Relaxed structures: LiMgAuSn

In LiMgAuSn, every Li atom was replaced by Ag or Cd. Each began in the structure of LiMgAuSn, and the atoms and the lattice relaxed within its symmetry.

LiMgAuSn (F-43m), unstable to distortion according to a learned potential, relaxed in revPBE (VASP):
{"group": "F-43m", "cell": {"a": 6.753}, "sites": [["Au", "4d", 0.25, 0.25, 0.75], ["Li", "4c", 0.25, 0.25, 0.25], ["Mg", "4b", 0, 0, 0.5], ["Sn", "4a", 0, 0, 0]]}

LiMgAuSn (F-43m), unstable to distortion according to a learned potential, relaxed in SCAN (VASP):
{"group": "F-43m", "cell": {"a": 6.545}, "sites": [["Au", "4d", 0.25, 0.25, 0.75], ["Li", "4c", 0.25, 0.25, 0.25], ["Mg", "4b", 0, 0, 0.5], ["Sn", "4a", 0, 0, 0]]}

LiMgAuSn (F-43m), unstable to distortion according to a learned potential, relaxed in PW91 (SIESTA):
{"group": "F-43m", "cell": {"a": 6.715}, "sites": [["Au", "4d", 0.25, 0.25, 0.75], ["Li", "4c", 0.25, 0.25, 0.25], ["Mg", "4b", 0, 0, 0.5], ["Sn", "4a", 0, 0, 0]]}

AgMgAuSn (F-43m), unstable to distortion according to a learned potential, relaxed in revPBE (VASP):
{"group": "F-43m", "cell": {"a": 6.897}, "sites": [["Ag", "4c", 0.25, 0.25, 0.25], ["Au", "4d", 0.25, 0.25, 0.75], ["Mg", "4b", 0, 0, 0.5], ["Sn", "4a", 0, 0, 0]]}

AgMgAuSn (F-43m), unstable to distortion according to a learned potential, relaxed in SCAN (VASP):
{"group": "F-43m", "cell": {"a": 6.691}, "sites": [["Ag", "4c", 0.25, 0.25, 0.25], ["Au", "4d", 0.25, 0.25, 0.75], ["Mg", "4b", 0, 0, 0.5], ["Sn", "4a", 0, 0, 0]]}

AgMgAuSn (F-43m), unstable to distortion according to a learned potential, relaxed in PW91 (SIESTA):
{"group": "F-43m", "cell": {"a": 6.853}, "sites": [["Ag", "4c", 0.25, 0.25, 0.25], ["Au", "4d", 0.25, 0.25, 0.75], ["Mg", "4b", 0, 0, 0.5], ["Sn", "4a", 0, 0, 0]]}

CdMgAuSn (F-43m), unstable to distortion according to a learned potential, relaxed in revPBE (VASP):
{"group": "F-43m", "cell": {"a": 7.118}, "sites": [["Au", "4d", 0.25, 0.25, 0.75], ["Cd", "4c", 0.25, 0.25, 0.25], ["Mg", "4b", 0, 0, 0.5], ["Sn", "4a", 0, 0, 0]]}

CdMgAuSn (F-43m), unstable to distortion according to a learned potential, relaxed in SCAN (VASP):
{"group": "F-43m", "cell": {"a": 6.89}, "sites": [["Au", "4d", 0.25, 0.25, 0.75], ["Cd", "4c", 0.25, 0.25, 0.25], ["Mg", "4b", 0, 0, 0.5], ["Sn", "4a", 0, 0, 0]]}

CdMgAuSn (F-43m), unstable to distortion according to a learned potential, relaxed in PW91 (SIESTA):
{"group": "F-43m", "cell": {"a": 7.042}, "sites": [["Au", "4d", 0.25, 0.25, 0.75], ["Cd", "4c", 0.25, 0.25, 0.25], ["Mg", "4b", 0, 0, 0.5], ["Sn", "4a", 0, 0, 0]]}

AgMgAuSn (F-43m), held on the lattice of LiMgAuSn, relaxed in PBEsol (Quantum ESPRESSO):
{"group": "F-43m", "cell": {"a": 6.599}, "sites": [["Ag", "4c", 0.25, 0.25, 0.25], ["Au", "4d", 0.25, 0.25, 0.75], ["Mg", "4b", 0, 0, 0.5], ["Sn", "4a", 0, 0, 0]]}

AgMgAuSn (F-43m), held on the lattice of LiMgAuSn, relaxed in revPBE (VASP):
{"group": "F-43m", "cell": {"a": 6.753}, "sites": [["Ag", "4c", 0.25, 0.25, 0.25], ["Au", "4d", 0.25, 0.25, 0.75], ["Mg", "4b", 0, 0, 0.5], ["Sn", "4a", 0, 0, 0]]}

AgMgAuSn (F-43m), held on the lattice of LiMgAuSn, relaxed in SCAN (VASP):
{"group": "F-43m", "cell": {"a": 6.544}, "sites": [["Ag", "4c", 0.25, 0.25, 0.25], ["Au", "4d", 0.25, 0.25, 0.75], ["Mg", "4b", 0, 0, 0.5], ["Sn", "4a", 0, 0, 0]]}

AgMgAuSn (F-43m), held on the lattice of LiMgAuSn, relaxed in PW91 (SIESTA):
{"group": "F-43m", "cell": {"a": 6.715}, "sites": [["Ag", "4c", 0.25, 0.25, 0.25], ["Au", "4d", 0.25, 0.25, 0.75], ["Mg", "4b", 0, 0, 0.5], ["Sn", "4a", 0, 0, 0]]}
